Relaxed structures: Sc2In2AlN5

The amount of O in Sc2In2AlN5 was varied, by putting it in place of one N atom (next to 2 Al and 4 In) in cells of 20 and 10 atoms. In each cell the atoms and the lattice relaxed.

O substituting for N (next to 2 Al and 4 In) in Sc2In2AlN5 (Imm2), 10% O, relaxed in PBE (VASP):
20
Lattice="3.1932 4.5118 0 3.1933 -4.5119 0 -1.5966 -2.2559 -8.2328" pbc="T T T"
N 1.597 -4.512 -8.204
Al -1.56 -2.255 -8.154
Al 1.56 -2.257 -8.154
N 1.597 0 -8.2
Sc 3.191 -4.498 -6.696
Sc 3.196 -0.014 -6.696
N 0 -2.256 -6.633
N 3.193 -2.256 -6.585
N 1.597 -4.512 -5.176
Sc 1.597 -2.262 -5.075
Sc 4.789 -2.25 -5.075
N 1.597 0 -5.113
In 3.191 -4.511 -3.464
In 3.196 -0.001 -3.464
N 3.193 -2.256 -3.309
N 3.193 2.256 -3.31
In 1.597 -2.209 -1.603
In 1.597 2.209 -1.603
N 1.597 0 -1.244
O 4.79 0 -1.035

O substituting for N (next to 2 Al and 4 In) in Sc2In2AlN5 (Imm2), 20% O, relaxed in PBE (VASP):
10
Lattice="-3.1842 0 0 0 4.5225 0 1.5921 -2.2612 -8.3766" pbc="T T T"
Al -1.592 2.261 -8.236
Sc 0 0 -6.828
N 0 2.261 -6.716
N -1.592 0 -5.318
Sc -1.592 2.261 -5.189
In 0 0 -3.611
N 0 2.261 -3.345
In -1.592 2.261 -1.648
O -1.592 0 -0.986
N 0 2.261 -0.004
